Relaxed structures: Ti5Pd

In Ti5Pd, every Pd atom was replaced by Cu, Ag or Ir. Each began in the structure of Ti5Pd, and the atoms and the lattice relaxed within its symmetry.

Ti5Pd (Cmmm), relaxed in r2SCAN:
{"group": "Cmmm", "cell": {"a": 4.4, "b": 13.81, "c": 3.251}, "sites": [["Pd", "2c", 0, 0.5, 0.5], ["Ti", "2a", 0, 0, 0], ["Ti", "4i", 0, 0.3424, 0], ["Ti", "4j", 0, 0.178, 0.5]]}

Ti5Pd (Cmmm), relaxed in PBEsol:
{"group": "Cmmm", "cell": {"a": 4.351, "b": 13.591, "c": 3.239}, "sites": [["Pd", "2c", 0, 0.5, 0.5], ["Ti", "2a", 0, 0, 0], ["Ti", "4i", 0, 0.3413, 0], ["Ti", "4j", 0, 0.1767, 0.5]]}

Ti5Pd (Cmmm), relaxed in r2SCAN+rVV10:
{"group": "Cmmm", "cell": {"a": 4.387, "b": 13.777, "c": 3.238}, "sites": [["Pd", "2c", 0, 0.5, 0.5], ["Ti", "2a", 0, 0, 0], ["Ti", "4i", 0, 0.3425, 0], ["Ti", "4j", 0, 0.1779, 0.5]]}

Ti5Cu (Cmmm), relaxed in r2SCAN:
{"group": "Cmmm", "cell": {"a": 4.239, "b": 13.341, "c": 3.418}, "sites": [["Cu", "2c", 0, 0.5, 0.5], ["Ti", "2a", 0, 0, 0], ["Ti", "4i", 0, 0.3475, 0], ["Ti", "4j", 0, 0.178, 0.5]]}

Ti5Cu (Cmmm), relaxed in PBEsol:
{"group": "Cmmm", "cell": {"a": 4.204, "b": 13.04, "c": 3.416}, "sites": [["Cu", "2c", 0, 0.5, 0.5], ["Ti", "2a", 0, 0, 0], ["Ti", "4i", 0, 0.3461, 0], ["Ti", "4j", 0, 0.1767, 0.5]]}

Ti5Cu (Cmmm), relaxed in r2SCAN+rVV10:
{"group": "Cmmm", "cell": {"a": 4.221, "b": 13.264, "c": 3.42}, "sites": [["Cu", "2c", 0, 0.5, 0.5], ["Ti", "2a", 0, 0, 0], ["Ti", "4i", 0, 0.3474, 0], ["Ti", "4j", 0, 0.1776, 0.5]]}

Ti5Ag (Cmmm), relaxed in PBEsol:
{"group": "Cmmm", "cell": {"a": 4.098, "b": 12.061, "c": 4.031}, "sites": [["Ag", "2c", 0, 0.5, 0.5], ["Ti", "2a", 0, 0, 0], ["Ti", "4i", 0, 0.3284, 0], ["Ti", "4j", 0, 0.1684, 0.5]]}

Ti5Ag (Cmmm), relaxed in r2SCAN+rVV10:
{"group": "Cmmm", "cell": {"a": 4.121, "b": 12.14, "c": 4.075}, "sites": [["Ag", "2c", 0, 0.5, 0.5], ["Ti", "2a", 0, 0, 0], ["Ti", "4i", 0, 0.3281, 0], ["Ti", "4j", 0, 0.168, 0.5]]}

Ti5Ir (Cmmm), relaxed in PBEsol:
{"group": "Cmmm", "cell": {"a": 4.447, "b": 13.81, "c": 3.066}, "sites": [["Ir", "2c", 0, 0.5, 0.5], ["Ti", "2a", 0, 0, 0], ["Ti", "4i", 0, 0.3453, 0], ["Ti", "4j", 0, 0.1751, 0.5]]}

Ti5Ir (Cmmm), relaxed in r2SCAN+rVV10:
{"group": "Cmmm", "cell": {"a": 4.485, "b": 13.934, "c": 3.081}, "sites": [["Ir", "2c", 0, 0.5, 0.5], ["Ti", "2a", 0, 0, 0], ["Ti", "4i", 0, 0.3471, 0], ["Ti", "4j", 0, 0.1768, 0.5]]}
